Relaxed structures: MoC

Films of MoC with (11-20) faces were cut to different thicknesses. Each has the bulk's composition, and bare surfaces. The in-plane lattice was held at the bulk's, and all atoms relaxed.

The (11-20) surface of MoC (P-6m2), 10.1 Å film, relaxed in PBEsol (GPAW):
14
Lattice="5.0047 0 0 0 2.8046 0 0 0 21.6797" pbc="T T F"
Mo 2.422 0 6.592
C 0.969 1.402 6.674
Mo 4.997 0 7.948
C 3.336 1.402 7.95
Mo 2.489 0 9.398
C 0.821 1.402 9.402
Mo 4.984 0 10.84
C 3.317 1.402 10.84
Mo 2.489 0 12.282
C 0.821 1.402 12.278
Mo 4.997 0 13.732
C 3.336 1.402 13.73
C 0.969 1.402 15.006
Mo 2.422 0 15.088
